Relaxed structures: PbCd6S3Se4

In PbCd6S3Se4, every Pb atom was replaced by Mg, Sn or Hg. Each began in the structure of PbCd6S3Se4, and the atoms and the lattice relaxed within its symmetry.

PbCd6S3Se4 (R3m), unstable to distortion according to a learned potential, relaxed in PBEsol (VASP):
{"group": "R3m", "cell": {"a": 3.959, "c": 68.006}, "sites": [["Cd", "3a", 0, 0, 0.0004], ["Cd", "3a", 0, 0, 0.1409], ["Cd", "3a", 0, 0, 0.2859], ["Cd", "3a", 0, 0, 0.4262], ["Cd", "3a", 0, 0, 0.5748], ["Cd", "3a", 0, 0, 0.7115], ["Pb", "3a", 0, 0, 0.8598], ["S", "3a", 0, 0, 0.2198], ["S", "3a", 0, 0, 0.3562], ["S", "3a", 0, 0, 0.9301], ["Se", "3a", 0, 0, 0.0691], ["Se", "3a", 0, 0, 0.4981], ["Se", "3a", 0, 0, 0.6431], ["Se", "3a", 0, 0, 0.7841]]}

MgCd6S3Se4 (R3m), relaxed in PBEsol (VASP):
{"group": "R3m", "cell": {"a": 3.894, "c": 66.943}, "sites": [["Cd", "3a", 0, 0, 0.0003], ["Cd", "3a", 0, 0, 0.2877], ["Cd", "3a", 0, 0, 0.429], ["Cd", "3a", 0, 0, 0.5713], ["Cd", "3a", 0, 0, 0.7165], ["Cd", "3a", 0, 0, 0.8548], ["Mg", "3a", 0, 0, 0.1399], ["S", "3a", 0, 0, 0.073], ["S", "3a", 0, 0, 0.644], ["S", "3a", 0, 0, 0.7857], ["Se", "3a", 0, 0, 0.2131], ["Se", "3a", 0, 0, 0.3585], ["Se", "3a", 0, 0, 0.4967], ["Se", "3a", 0, 0, 0.9295]]}

SnCd6S3Se4 (R3m), unstable to distortion according to a learned potential, relaxed in PBEsol (VASP):
{"group": "R3m", "cell": {"a": 3.95, "c": 67.564}, "sites": [["Cd", "3a", 0, 0, 0.0004], ["Cd", "3a", 0, 0, 0.1417], ["Cd", "3a", 0, 0, 0.2855], ["Cd", "3a", 0, 0, 0.4266], ["Cd", "3a", 0, 0, 0.5741], ["Cd", "3a", 0, 0, 0.7117], ["S", "3a", 0, 0, 0.218], ["S", "3a", 0, 0, 0.3561], ["S", "3a", 0, 0, 0.929], ["Se", "3a", 0, 0, 0.0696], ["Se", "3a", 0, 0, 0.4999], ["Se", "3a", 0, 0, 0.6426], ["Se", "3a", 0, 0, 0.7851], ["Sn", "3a", 0, 0, 0.8599]]}

HgCd6S3Se4 (R3m), unstable to distortion according to a learned potential, relaxed in PBEsol (VASP):
{"group": "R3m", "cell": {"a": 3.916, "c": 67.491}, "sites": [["Cd", "3a", 0, 0, 0.0002], ["Cd", "3a", 0, 0, 0.2882], ["Cd", "3a", 0, 0, 0.4277], ["Cd", "3a", 0, 0, 0.5724], ["Cd", "3a", 0, 0, 0.7158], ["Cd", "3a", 0, 0, 0.8564], ["Hg", "3a", 0, 0, 0.1399], ["S", "3a", 0, 0, 0.0715], ["S", "3a", 0, 0, 0.6439], ["S", "3a", 0, 0, 0.7833], ["Se", "3a", 0, 0, 0.2144], ["Se", "3a", 0, 0, 0.3577], ["Se", "3a", 0, 0, 0.4987], ["Se", "3a", 0, 0, 0.9301]]}
